Relaxed structures: TiSiC2

One point defect at a time was put into TiSiC2: Si vacancy; Li interstitial; H interstitial. The perfect cell has 32 atoms. Its lattice was held, and the atoms relaxed.

A neutral Si vacancy in TiSiC2 (P-4m2), 32-atom cell, spin-polarized, relaxed in r2SCAN:
{"group": "I-42m", "cell": {"a": 9.022, "c": 9.231}, "sites": [["C", "8i", 0.1209, 0.1209, 0.3862], ["C", "8i", 0.1512, 0.1512, 0.8695], ["C", "16j", 0.1201, 0.3729, 0.6141], ["Si", "2b", 0, 0, 0.5], ["Si", "4c", 0, 0.5, 0], ["Si", "8i", 0.2423, 0.2423, 0.5044], ["Ti", "16j", 0.0035, 0.2513, 0.249]]}

A neutral Si vacancy in TiSiC2 (P-4m2), 32-atom cell, spin-polarized, relaxed in PBEsol (doubtful):
{"group": "I-42m", "cell": {"a": 8.986, "c": 9.213}, "sites": [["C", "8i", 0.1208, 0.1208, 0.3856], ["C", "8i", 0.155, 0.155, 0.8653], ["C", "16j", 0.1189, 0.3723, 0.6144], ["Si", "2b", 0, 0, 0.5], ["Si", "4c", 0, 0.5, 0], ["Si", "8i", 0.242, 0.242, 0.5056], ["Ti", "16j", 0.0042, 0.2511, 0.2487]]}

A neutral Li interstitial in TiSiC2 (P-4m2), 32-atom cell, relaxed in r2SCAN:
{"group": "I-42m", "cell": {"a": 9.022, "c": 9.231}, "sites": [["C", "8i", 0.1239, 0.1239, 0.1152], ["C", "8i", 0.1268, 0.1268, 0.6119], ["C", "16j", 0.1236, 0.3741, 0.3849], ["Li", "2a", 0, 0, 0], ["Si", "8f", 0, 0.2587, 0], ["Si", "8g", 0, 0.2505, 0.5], ["Ti", "4d", 0, 0.5, 0.25], ["Ti", "4e", 0, 0, 0.2609], ["Ti", "8i", 0.2497, 0.2497, 0.2496]]}

A neutral Li interstitial in TiSiC2 (P-4m2), 32-atom cell, relaxed in PBEsol:
{"group": "I-42m", "cell": {"a": 8.986, "c": 9.213}, "sites": [["C", "8i", 0.124, 0.124, 0.1155], ["C", "8i", 0.1268, 0.1268, 0.6125], ["C", "16j", 0.1236, 0.3739, 0.3843], ["Li", "2a", 0, 0, 0], ["Si", "8f", 0, 0.2589, 0], ["Si", "8g", 0, 0.2504, 0.5], ["Ti", "4d", 0, 0.5, 0.25], ["Ti", "4e", 0, 0, 0.2606], ["Ti", "8i", 0.2496, 0.2496, 0.2495]]}

A neutral H interstitial in TiSiC2 (P-4m2), 32-atom cell, relaxed in r2SCAN:
33
Lattice="6.3797 0 -4.6157 0 -6.3797 -4.6157 -6.3797 0 -4.6157" pbc="T T T"
Ti -0.048 -6.357 -11.551
C -1.654 -6.376 -10.296
C 1.549 -6.372 -10.301
C 1.512 -3.19 -10.298
C -1.51 -3.19 -10.184
H -0.422 -3.19 -9.888
Si -1.67 -4.861 -9.164
Si 1.557 -4.794 -9.236
Si 1.557 -1.586 -9.236
C -3.261 -4.795 -8.168
C -0.041 -4.808 -8.172
C 3.153 -4.754 -8.188
C -0.041 -1.572 -8.172
Ti 3.135 -6.361 -6.933
Ti -3.242 -3.19 -6.926
Ti -0.007 -3.19 -6.943
Ti 3.253 -3.19 -6.925
Ti 3.135 -0.018 -6.933
C -1.62 -3.19 -5.714
C 1.618 -3.19 -5.711
C -4.831 -0.008 -5.686
C 4.726 -0.004 -5.68
Si -1.643 -4.776 -4.654
Si 1.565 -4.788 -4.654
Si -1.643 -1.603 -4.654
Si 1.565 -1.592 -4.654
Si 4.71 -1.519 -4.548
C -0.04 -4.795 -3.624
C -3.227 -1.625 -3.573
C -0.04 -1.585 -3.624
C 3.119 -1.585 -3.552
Ti 0.003 -3.19 -2.454
Ti -0.048 -0.023 -2.319

A neutral H interstitial in TiSiC2 (P-4m2), 32-atom cell, relaxed in PBEsol:
33
Lattice="6.3538 0 -4.6066 0 -6.3538 -4.6066 -6.3538 0 -4.6066" pbc="T T T"
Ti -0.049 -6.328 -11.526
C -1.653 -6.349 -10.284
C 1.542 -6.346 -10.288
C 1.498 -3.177 -10.28
C -1.487 -3.177 -10.167
H -0.38 -3.177 -9.842
Si 1.549 -4.777 -9.216
Si 1.549 -1.577 -9.216
Si -1.666 -4.841 -9.148
C -0.043 -4.789 -8.152
C 3.137 -4.729 -8.17
C -0.043 -1.565 -8.152
C -3.252 -4.772 -8.147
Ti 3.121 -6.333 -6.922
Ti -3.233 -3.177 -6.91
Ti -0.001 -3.177 -6.927
Ti 3.255 -3.177 -6.904
Ti 3.121 -0.021 -6.922
C -1.615 -3.177 -5.714
C 1.621 -3.177 -5.709
C -4.812 -0.008 -5.681
C 4.701 -0.005 -5.677
Si -1.641 -4.756 -4.651
Si -1.641 -1.598 -4.651
Si 1.555 -4.767 -4.648
Si 1.555 -1.587 -4.648
Si 4.688 -1.513 -4.541
C -0.045 -4.775 -3.614
C -3.217 -1.625 -3.563
C -0.045 -1.579 -3.614
C 3.101 -1.581 -3.54
Ti 0 -3.177 -2.439
Ti -0.049 -0.026 -2.313
